Relaxed structures: ErIr2Si2

One point defect at a time was put into ErIr2Si2: Ir-on-Si antisite; Er vacancy; Ir vacancy. The perfect cell has 25 atoms. Its lattice was held, and the atoms relaxed.

A neutral Er vacancy in ErIr2Si2 (I4/mmm), 25-atom cell, spin-polarized, relaxed in PBEsol (our DFT code):
{"group": "I4/m", "cell": {"a": 9.029, "c": 9.907}, "sites": [["Er", "8h", 0.1001, 0.6965, 0.5], ["Ir", "4d", 0, 0.5, 0.25], ["Ir", "16i", 0.0998, 0.2004, 0.253], ["Si", "4e", 0, 0, 0.3784], ["Si", "16i", 0.0991, 0.7038, 0.1232]]}

A neutral Er vacancy in ErIr2Si2 (I4/mmm), 25-atom cell, spin-polarized, relaxed in r2SCAN (VASP):
{"group": "I4/m", "cell": {"a": 9.088, "c": 9.888}, "sites": [["Er", "8h", 0.1002, 0.6963, 0.5], ["Ir", "4d", 0, 0.5, 0.25], ["Ir", "16i", 0.0999, 0.2008, 0.2535], ["Si", "4e", 0, 0, 0.3783], ["Si", "16i", 0.0988, 0.7044, 0.1232]]}
